Relaxed structures: NaBaScSi2O7

One point defect at a time was put into NaBaScSi2O7: O vacancy (site 2 of 5); O vacancy (site 3 of 5); O vacancy (site 4 of 5). The perfect cell has 24 atoms. Its lattice was held, and the atoms relaxed.

NaBaScSi2O7 (P21/m), relaxed in SOGGA11 (VASP):
{"group": "P2_1/m", "cell": {"a": 7.031, "b": 5.702, "c": 9.158, "beta": 109.66}, "sites": [["Ba", "2e", 0.2261, 0.25, 0.5058], ["Na", "2e", 0.2251, 0.25, 0.0171], ["O", "2e", 0.1574, 0.75, 0.0274], ["O", "2e", 0.241, 0.75, 0.5196], ["O", "2e", 0.371, 0.75, 0.8363], ["O", "4f", 0.022, 0.5137, 0.7605], ["O", "4f", 0.4259, 0.0172, 0.3132], ["Sc", "2e", 0.2045, 0.75, 0.2594], ["Si", "2e", 0.1377, 0.75, 0.8461], ["Si", "2e", 0.4372, 0.75, 0.6778]]}

NaBaScSi2O7 (P21/m), relaxed in r2SCAN+rVV10 (our DFT code):
{"group": "P2_1/m", "cell": {"a": 6.808, "b": 5.624, "c": 8.784, "beta": 109.48}, "sites": [["Ba", "2e", 0.2063, 0.25, 0.5344], ["Na", "2e", 0.2299, 0.25, 0.0028], ["O", "2e", 0.1338, 0.75, 0.0245], ["O", "2e", 0.2357, 0.75, 0.5256], ["O", "2e", 0.3903, 0.75, 0.851], ["O", "4f", 0.0381, 0.5085, 0.7485], ["O", "4f", 0.4174, 0.0137, 0.3152], ["Sc", "2e", 0.1985, 0.75, 0.267], ["Si", "2e", 0.1428, 0.75, 0.8442], ["Si", "2e", 0.4485, 0.75, 0.6812]]}

A neutral O vacancy (site 2 of 5) in NaBaScSi2O7 (P21/m), 24-atom cell, relaxed in HSE06 (our DFT code):
23
Lattice="0 -5.631 0 -6.8474 0 0.0077 2.9296 0 -8.333" pbc="T T T"
Na 1.332 -4.223 -8.327
O -3.104 -4.223 -8.185
Na -2.341 -1.408 -8.098
O -0.157 -1.408 -7.07
Si 1.491 -1.408 -6.999
O 1.952 -2.763 -6.218
O 1.952 -0.053 -6.218
Sc -3.286 -4.223 -6.13
O -1.968 -2.724 -5.75
O -1.968 -0.091 -5.75
Si -0.994 -1.408 -5.564
Ba 0.156 -4.223 -4.514
O -3.796 -4.223 -3.983
Ba -4.003 -1.408 -3.902
Si -2.848 -4.223 -2.666
O -1.951 -5.559 -2.601
O -1.951 -2.887 -2.601
O -5.915 -5.575 -2.168
O -5.915 -2.872 -2.168
Sc -0.611 -1.408 -2.131
Si -5.469 -4.223 -1.357
O -3.804 -4.223 -1.307
O -0.836 -1.408 -0.165

A neutral O vacancy (site 2 of 5) in NaBaScSi2O7 (P21/m), 24-atom cell, relaxed in PBEsol (our DFT code):
23
Lattice="0 -5.6231 0 -6.808 0 0.005 2.9094 0 -8.3096" pbc="T T T"
Na 1.304 -4.217 -8.289
O -3.093 -4.217 -8.155
Na -2.333 -1.406 -8.082
O -0.187 -1.406 -7.072
Si 1.468 -1.406 -6.979
O 1.924 -2.768 -6.189
O 1.924 -0.043 -6.189
Sc -3.275 -4.217 -6.104
O -1.971 -2.726 -5.706
O -1.971 -0.086 -5.706
Si -0.98 -1.406 -5.527
Ba 0.155 -4.217 -4.486
O -3.813 -4.217 -3.976
Ba -3.982 -1.406 -3.908
Si -2.827 -4.217 -2.676
O -1.922 -5.56 -2.63
O -1.922 -2.874 -2.63
O -5.862 -5.577 -2.177
O -5.862 -2.858 -2.177
Sc -0.594 -1.406 -2.137
Si -5.424 -4.217 -1.356
O -3.75 -4.217 -1.283
O -0.826 -1.406 -0.176

A neutral O vacancy (site 2 of 5) in NaBaScSi2O7 (P21/m), 24-atom cell, relaxed in r2SCAN (our DFT code):
23
Lattice="0 -5.637 0 -6.8394 0 0.0081 2.9267 0 -8.3213" pbc="T T T"
Na 1.325 -4.228 -8.312
O -3.106 -4.228 -8.171
Na -2.341 -1.409 -8.096
O -0.167 -1.409 -7.075
Si 1.483 -1.409 -6.994
O 1.938 -2.768 -6.212
O 1.938 -0.051 -6.212
Sc -3.291 -4.228 -6.118
O -1.975 -2.726 -5.741
O -1.975 -0.093 -5.741
Si -0.995 -1.409 -5.56
Ba 0.152 -4.228 -4.508
O -3.798 -4.228 -3.969
Ba -4.001 -1.409 -3.89
Si -2.84 -4.228 -2.658
O -1.938 -5.563 -2.6
O -1.938 -2.892 -2.6
O -5.89 -5.583 -2.162
O -5.89 -2.872 -2.162
Sc -0.599 -1.409 -2.135
Si -5.452 -4.228 -1.35
O -3.785 -4.228 -1.289
O -0.827 -1.409 -0.168

A neutral O vacancy (site 2 of 5) in NaBaScSi2O7 (P21/m), 24-atom cell, relaxed in SOGGA11 (VASP):
23
Lattice="0 -5.7018 0 -7.0308 0 0.0338 3.0394 0 -8.639" pbc="T T T"
O -3.026 -4.276 -8.425
Na -2.412 -1.425 -8.367
O -0.098 -1.425 -7.296
Si 1.568 -1.425 -7.255
O 2.114 -2.78 -6.526
O 2.114 -0.071 -6.526
Sc -3.308 -4.276 -6.372
O -1.947 -2.745 -5.959
O -1.947 -0.106 -5.959
Si -0.94 -1.425 -5.797
Ba -0.041 -4.276 -4.45
Ba -3.904 -1.425 -4.256
O -3.826 -4.276 -4.145
Si -2.965 -4.276 -2.761
O -2.037 -5.611 -2.667
O -2.037 -2.941 -2.667
O -6.171 -5.627 -2.105
O -6.171 -2.926 -2.105
Sc -0.677 -1.425 -2.112
O -3.958 -4.276 -1.423
Si -5.632 -4.276 -1.349
O -0.975 -1.425 -0.172
Na -1.58 -4.276 -0.051

A neutral O vacancy (site 2 of 5) in NaBaScSi2O7 (P21/m), 24-atom cell, relaxed in r2SCAN+rVV10 (our DFT code):
23
Lattice="0 -5.6244 0 -6.8078 0 0.0108 2.9164 0 -8.2859" pbc="T T T"
Na 1.308 -4.218 -8.266
O -3.098 -4.218 -8.133
Na -2.323 -1.406 -8.073
O -0.175 -1.406 -7.059
Si 1.474 -1.406 -6.968
O 1.92 -2.765 -6.182
O 1.92 -0.048 -6.182
Sc -3.282 -4.218 -6.086
O -1.968 -2.721 -5.707
O -1.968 -0.091 -5.707
Si -0.988 -1.406 -5.533
Ba 0.151 -4.218 -4.488
O -3.792 -4.218 -3.945
Ba -3.986 -1.406 -3.869
O -1.92 -5.552 -2.596
Si -2.822 -4.218 -2.644
O -1.92 -2.885 -2.596
O -5.846 -5.575 -2.154
O -5.846 -2.862 -2.154
Sc -0.585 -1.406 -2.134
Si -5.419 -4.218 -1.339
O -3.752 -4.218 -1.263
O -0.814 -1.406 -0.17

A neutral O vacancy (site 3 of 5) in NaBaScSi2O7 (P21/m), 24-atom cell, relaxed in HSE06 (our DFT code):
23
Lattice="0 -5.631 0 -6.8474 0 0.0077 2.9296 0 -8.333" pbc="T T T"
Na 1.293 -4.223 -8.269
O -3.071 -4.223 -8.106
Si 1.582 -1.408 -7.208
O -0.137 -1.408 -7.053
O 1.979 -2.754 -6.286
O 1.979 -0.061 -6.286
Sc -3.33 -4.223 -6.117
O -1.944 -2.743 -5.678
Si -1.042 -1.408 -5.668
O -1.944 -0.073 -5.678
Ba 0.163 -4.223 -4.481
O -0.096 -1.408 -4.329
Ba -4.068 -1.408 -3.976
O -3.83 -4.223 -3.939
Si -2.873 -4.223 -2.623
O -1.977 -5.56 -2.549
O -1.977 -2.886 -2.549
Sc -0.615 -1.408 -2.246
O -5.93 -5.587 -2.047
O -5.93 -2.86 -2.047
Si -5.473 -4.223 -1.28
O -3.812 -4.223 -1.254
Na -5.107 -1.408 -0.024

A neutral O vacancy (site 3 of 5) in NaBaScSi2O7 (P21/m), 24-atom cell, relaxed in PBEsol (our DFT code):
23
Lattice="0 -5.6231 0 -6.808 0 0.005 2.9094 0 -8.3096" pbc="T T T"
Na 1.248 -4.217 -8.217
O -3.074 -4.217 -8.077
Si 1.577 -1.406 -7.195
O -0.156 -1.406 -7.067
O 1.951 -2.758 -6.251
O 1.951 -0.053 -6.251
Sc -3.324 -4.217 -6.091
Si -1.034 -1.406 -5.652
O -1.942 -2.748 -5.641
O -1.942 -0.064 -5.641
Ba 0.163 -4.217 -4.453
O -0.06 -1.406 -4.321
Ba -4.042 -1.406 -3.978
O -3.844 -4.217 -3.93
O -1.953 -5.561 -2.568
Si -2.857 -4.217 -2.626
O -1.953 -2.873 -2.568
Sc -0.597 -1.406 -2.263
O -5.879 -5.588 -2.057
O -5.879 -2.846 -2.057
Si -5.435 -4.217 -1.278
O -3.764 -4.217 -1.224
Na -5.089 -1.406 -0.039

A neutral O vacancy (site 3 of 5) in NaBaScSi2O7 (P21/m), 24-atom cell, relaxed in r2SCAN (our DFT code):
23
Lattice="0 -5.637 0 -6.8394 0 0.0081 2.9267 0 -8.3213" pbc="T T T"
Na 1.28 -4.228 -8.244
O -3.072 -4.228 -8.093
Si 1.573 -1.409 -7.209
O -0.149 -1.409 -7.058
O 1.963 -2.759 -6.284
O 1.963 -0.059 -6.284
Sc -3.335 -4.228 -6.104
O -1.95 -2.744 -5.667
Si -1.045 -1.409 -5.664
O -1.95 -0.075 -5.667
Ba 0.16 -4.228 -4.473
O -0.089 -1.409 -4.33
Ba -4.067 -1.409 -3.962
O -3.832 -4.228 -3.925
O -1.963 -5.565 -2.551
Si -2.864 -4.228 -2.616
O -1.963 -2.891 -2.551
Sc -0.605 -1.409 -2.239
O -5.904 -5.595 -2.044
O -5.904 -2.86 -2.044
Si -5.456 -4.228 -1.274
O -3.791 -4.228 -1.236
Na -5.101 -1.409 -0.028

A neutral O vacancy (site 3 of 5) in NaBaScSi2O7 (P21/m), 24-atom cell, relaxed in SOGGA11 (VASP):
23
Lattice="0 -5.7018 0 -7.0308 0 0.0338 3.0394 0 -8.639" pbc="T T T"
Na -2.417 -1.425 -8.429
O -2.947 -4.276 -8.346
Si 1.657 -1.425 -7.49
O -0.036 -1.425 -7.188
O 2.199 -2.762 -6.638
O 2.199 -0.089 -6.638
Sc -3.371 -4.276 -6.387
O -1.924 -2.755 -5.88
O -1.924 -0.096 -5.88
Si -0.988 -1.425 -5.833
Ba -0.108 -4.276 -4.38
O -0.125 -1.425 -4.433
Ba -3.915 -1.425 -4.341
O -3.873 -4.276 -4.125
Si -3.004 -4.276 -2.747
O -2.07 -5.609 -2.641
O -2.07 -2.943 -2.641
Sc -0.666 -1.425 -2.284
O -6.228 -5.628 -1.984
O -6.228 -2.924 -1.984
O -3.984 -4.276 -1.412
Si -5.643 -4.276 -1.279
Na -1.552 -4.276 -0.087

A neutral O vacancy (site 3 of 5) in NaBaScSi2O7 (P21/m), 24-atom cell, relaxed in r2SCAN+rVV10 (our DFT code):
23
Lattice="0 -5.6244 0 -6.8078 0 0.0108 2.9164 0 -8.2859" pbc="T T T"
Na 1.264 -4.218 -8.199
O -3.069 -4.218 -8.056
Si 1.567 -1.406 -7.187
O -0.155 -1.406 -7.046
O 1.945 -2.755 -6.257
O 1.945 -0.057 -6.257
Sc -3.325 -4.218 -6.071
O -1.943 -2.74 -5.638
Si -1.038 -1.406 -5.642
O -1.943 -0.072 -5.638
Ba 0.159 -4.218 -4.452
O -0.076 -1.406 -4.314
O -3.823 -4.218 -3.902
Ba -4.049 -1.406 -3.939
Si -2.847 -4.218 -2.6
O -1.946 -5.554 -2.542
O -1.946 -2.883 -2.542
Sc -0.594 -1.406 -2.223
O -5.86 -5.587 -2.037
O -5.86 -2.85 -2.037
Si -5.423 -4.218 -1.264
O -3.76 -4.218 -1.21
Na -5.068 -1.406 -0.04

A neutral O vacancy (site 4 of 5) in NaBaScSi2O7 (P21/m), 24-atom cell, relaxed in HSE06 (our DFT code):
23
Lattice="0 -5.631 0 -6.8474 0 0.0077 2.9296 0 -8.333" pbc="T T T"
Na -2.297 -1.796 -8.253
O -3.071 -4.129 -8.139
O -0.132 -1.384 -7.028
Si 1.529 -1.4 -7.017
O 1.965 -2.75 -6.224
O 1.996 -0.05 -6.233
Sc -3.307 -4.203 -6.138
O -1.898 -5.607 -5.687
O -1.994 -2.64 -5.702
Si -1.051 -1.337 -5.646
Ba 0.164 -4.159 -4.473
O -0.082 -1.352 -4.332
O -3.828 -4.229 -3.971
Ba -4.05 -1.412 -3.898
O -1.944 -5.536 -2.589
Si -2.882 -4.225 -2.647
O -1.983 -2.881 -2.61
Sc -0.639 -1.44 -2.196
O -5.881 -2.802 -2.084
Si -5.537 -4.307 -1.376
O -3.824 -4.233 -1.292
O -0.858 -1.373 -0.195
Na -1.547 -4.37 -0.075

A neutral O vacancy (site 4 of 5) in NaBaScSi2O7 (P21/m), 24-atom cell, relaxed in PBEsol (our DFT code):
23
Lattice="0 -5.6231 0 -6.808 0 0.005 2.9094 0 -8.3096" pbc="T T T"
Na -2.276 -1.787 -8.246
O -3.063 -4.125 -8.108
O -0.16 -1.385 -7.037
Si 1.51 -1.396 -7
O 1.937 -2.753 -6.195
O 1.964 -0.038 -6.206
Sc -3.301 -4.198 -6.115
O -1.995 -2.65 -5.656
O -1.904 -5.596 -5.648
Si -1.046 -1.338 -5.621
Ba 0.158 -4.154 -4.446
O -0.043 -1.35 -4.32
O -3.844 -4.227 -3.962
Ba -4.024 -1.412 -3.907
Si -2.864 -4.221 -2.652
O -1.906 -5.529 -2.619
O -1.964 -2.864 -2.624
Sc -0.619 -1.436 -2.201
O -5.831 -2.798 -2.094
Si -5.504 -4.318 -1.379
O -3.778 -4.243 -1.265
O -0.839 -1.375 -0.205
Na -1.561 -4.33 -0.054

A neutral O vacancy (site 4 of 5) in NaBaScSi2O7 (P21/m), 24-atom cell, relaxed in r2SCAN (our DFT code):
23
Lattice="0 -5.637 0 -6.8394 0 0.0081 2.9267 0 -8.3213" pbc="T T T"
Na -2.3 -1.801 -8.235
O -3.072 -4.133 -8.125
O -0.144 -1.387 -7.035
Si 1.52 -1.399 -7.011
O 1.953 -2.751 -6.216
O 1.975 -0.044 -6.225
Sc -3.313 -4.209 -6.125
O -1.913 -5.625 -5.678
O -1.994 -2.651 -5.692
Si -1.054 -1.343 -5.644
Ba 0.161 -4.165 -4.47
O -0.075 -1.355 -4.335
O -3.826 -4.232 -3.959
Ba -4.041 -1.412 -3.888
O -1.928 -5.537 -2.592
Si -2.871 -4.228 -2.64
O -1.969 -2.883 -2.607
Sc -0.622 -1.438 -2.197
O -5.859 -2.808 -2.082
Si -5.522 -4.317 -1.372
O -3.805 -4.239 -1.276
O -0.846 -1.376 -0.196
Na -1.553 -4.355 -0.065

A neutral O vacancy (site 4 of 5) in NaBaScSi2O7 (P21/m), 24-atom cell, relaxed in SOGGA11 (VASP):
23
Lattice="0 -5.7018 0 -7.0308 0 0.0338 3.0394 0 -8.639" pbc="T T T"
Na -2.365 -1.673 -8.512
O -2.995 -4.234 -8.389
Si 1.614 -1.42 -7.287
O -0.053 -1.392 -7.183
O 2.15 -2.769 -6.55
O 2.177 -0.077 -6.551
Sc -3.336 -4.268 -6.402
O -1.95 -2.704 -5.906
O -1.918 -0.038 -5.882
Si -1.01 -1.38 -5.818
Ba -0.064 -4.225 -4.403
O -0.115 -1.386 -4.446
Ba -3.981 -1.392 -4.229
O -3.883 -4.287 -4.112
Si -3.007 -4.27 -2.739
O -2.076 -2.924 -2.693
O -2.026 -5.568 -2.641
Sc -0.718 -1.486 -2.213
O -6.173 -2.884 -2.029
Si -5.672 -4.354 -1.365
O -3.956 -4.231 -1.379
Na -1.51 -4.398 -0.169
O -1.02 -1.403 -0.219

A neutral O vacancy (site 4 of 5) in NaBaScSi2O7 (P21/m), 24-atom cell, relaxed in r2SCAN+rVV10 (our DFT code):
23
Lattice="0 -5.6244 0 -6.8078 0 0.0108 2.9164 0 -8.2859" pbc="T T T"
Na -2.276 -1.807 -8.204
O -3.067 -4.13 -8.089
O -0.152 -1.384 -7.025
Si 1.511 -1.393 -6.984
O 1.934 -2.746 -6.187
O 1.952 -0.037 -6.194
Sc -3.305 -4.2 -6.093
O -1.986 -2.65 -5.664
O -1.911 -5.615 -5.649
Si -1.048 -1.341 -5.623
Ba 0.16 -4.157 -4.451
O -0.06 -1.352 -4.322
O -3.815 -4.221 -3.936
Ba -4.019 -1.407 -3.866
O -1.904 -5.521 -2.589
Si -2.851 -4.216 -2.624
O -1.955 -2.869 -2.594
Sc -0.602 -1.429 -2.191
O -5.819 -2.811 -2.078
Si -5.491 -4.32 -1.363
O -3.774 -4.235 -1.251
O -0.825 -1.373 -0.195
Na -1.564 -4.323 -0.047
